Relaxed structures: InGaN2

In InGaN2 at 6 GPa, every N atom was replaced by P, As or Sb. Each began in the structure of InGaN2, and the atoms and the lattice relaxed at 6 GPa within its symmetry.

InGaP2 (P3m1), at 6 GPa, relaxed in PBE (VASP):
{"group": "P3m1", "cell": {"a": 3.933, "c": 6.528}, "sites": [["Ga", "1b", "1/3", "2/3", 0.9998], ["In", "1a", 0, 0, 0.5045], ["P", "1a", 0, 0, 0.8892], ["P", "1b", "1/3", "2/3", 0.3566]]}

InGaAs2 (P3m1), at 6 GPa, relaxed in PBE (VASP):
{"group": "P3m1", "cell": {"a": 4.076, "c": 6.767}, "sites": [["As", "1a", 0, 0, 0.8885], ["As", "1b", "1/3", "2/3", 0.3574], ["Ga", "1b", "1/3", "2/3", 0.9994], ["In", "1a", 0, 0, 0.5046]]}

InGaSb2 (P3m1), at 6 GPa, relaxed in PBE (VASP):
{"group": "P3m1", "cell": {"a": 4.35, "c": 7.23}, "sites": [["Ga", "1b", "1/3", "2/3", 0.9987], ["In", "1a", 0, 0, 0.5052], ["Sb", "1a", 0, 0, 0.8872], ["Sb", "1b", "1/3", "2/3", 0.3589]]}
